Relaxed structures: As4P

In As4P, one As atom in 24 (site 3 of 8) was replaced by Si, Ge or Sb. All runs used one cell of 30 atoms, in which the atoms and the lattice relaxed.

As4P (Cm), relaxed in PBE+D3(BJ) (GPAW):
{"group": "Cm", "cell": {"a": 13.409, "b": 3.73, "c": 9.184, "beta": 120.08}, "sites": [["As", "2a", 0.0166, 0, 0.7549], ["As", "2a", 0.0899, 0.5, 0.6469], ["As", "2a", 0.1823, 0, 0.0556], ["As", "2a", 0.2776, 0.5, 0.4444], ["As", "2a", 0.3141, 0.5, 0.9529], ["As", "2a", 0.3803, 0, 0.8354], ["As", "2a", 0.4183, 0, 0.3536], ["As", "2a", 0.4902, 0.5, 0.2445], ["P", "2a", 0.1161, 0.5, 0.1589], ["P", "2a", 0.2146, 0, 0.5529]]}

Si substituting for As (site 3 of 8) in As4P (Cm), 1 in 24, relaxed in PBE+D3(BJ) (GPAW):
30
Lattice="-6.694 -5.552 0.0909 -6.694 5.552 0.0909 4.4974 0 -7.9776" pbc="T T T"
As 0.004 -1.843 -7.475
As 0.004 1.843 -7.475
As -6.638 0 -7.305
P -1.343 -3.71 -6.636
P -1.367 0 -6.634
P -1.343 3.71 -6.636
As 3.283 0 -6.046
As -3.504 -1.786 -5.9
As -3.504 1.786 -5.9
As -4.882 -3.705 -5.056
Si -4.98 0 -5.076
As -4.882 3.705 -5.056
As -0.472 0 -4.374
As -7.119 -1.812 -4.316
As -7.119 1.812 -4.316
P -1.804 -1.862 -3.522
P -1.804 1.862 -3.522
P -8.484 0 -3.422
As -3.951 0 -2.838
As -3.897 -3.706 -2.741
As -3.897 3.706 -2.741
As -5.37 -1.847 -1.875
As -5.37 1.847 -1.875
As -12.045 0 -1.747
As -7.548 -3.705 -1.208
As -7.543 0 -1.187
As -7.548 3.705 -1.208
As -2.292 0 -0.355
As -8.971 -1.854 -0.248
As -8.971 1.854 -0.248

Ge substituting for As (site 3 of 8) in As4P (Cm), 1 in 24, relaxed in PBE+D3(BJ) (GPAW):
30
Lattice="-6.7371 -5.5618 0.0825 -6.7371 5.5618 0.0825 4.5163 0 -7.982" pbc="T T T"
As -0.008 -1.854 -7.478
As -0.008 1.854 -7.478
As -6.729 0 -7.366
P -1.376 -3.711 -6.648
P -1.374 0 -6.647
P -1.376 3.711 -6.648
As 3.298 0 -6.042
As -3.49 -1.83 -5.935
As -3.49 1.83 -5.935
As -4.901 -3.712 -5.069
Ge -5.012 0 -5.077
As -4.901 3.712 -5.069
As -0.491 0 -4.39
As -7.21 -1.835 -4.327
As -7.21 1.835 -4.327
P -1.831 -1.855 -3.525
P -1.831 1.855 -3.525
P -8.561 0 -3.441
As -3.951 0 -2.78
As -3.927 -3.709 -2.748
As -3.927 3.709 -2.748
As -5.395 -1.848 -1.869
As -5.395 1.848 -1.869
As -12.131 0 -1.782
As -7.605 -3.712 -1.225
As -7.599 0 -1.21
As -7.605 3.712 -1.225
As -2.299 0 -0.355
As -9.018 -1.859 -0.258
As -9.018 1.859 -0.258

Sb substituting for As (site 3 of 8) in As4P (Cm), 1 in 24, relaxed in PBE+D3(BJ) (GPAW):
30
Lattice="-6.7523 -5.6233 0.0766 -6.7523 5.6233 0.0766 4.519 0 -8.0322" pbc="T T T"
As -0.016 -1.878 -7.52
As -6.791 0 -7.499
As -0.016 1.878 -7.52
P -1.37 -3.755 -6.696
P -1.376 0 -6.697
P -1.37 3.755 -6.696
As 3.309 0 -6.054
As -3.434 -1.95 -6.041
As -3.434 1.95 -6.041
As -4.91 -3.766 -5.106
Sb -5.007 0 -5.104
As -4.91 3.766 -5.106
As -0.525 0 -4.426
As -7.278 -1.89 -4.344
As -7.278 1.89 -4.344
P -1.864 -1.852 -3.54
P -8.589 0 -3.469
P -1.864 1.852 -3.54
As -3.948 -3.746 -2.774
As -3.948 3.746 -2.774
As -3.924 0 -2.669
As -5.412 -1.883 -1.86
As -12.178 0 -1.852
As -5.412 1.883 -1.86
As -7.633 -3.759 -1.249
As -7.623 0 -1.236
As -7.633 3.759 -1.249
As -9.038 -1.887 -0.296
As -2.274 0 -0.326
As -9.038 1.887 -0.296
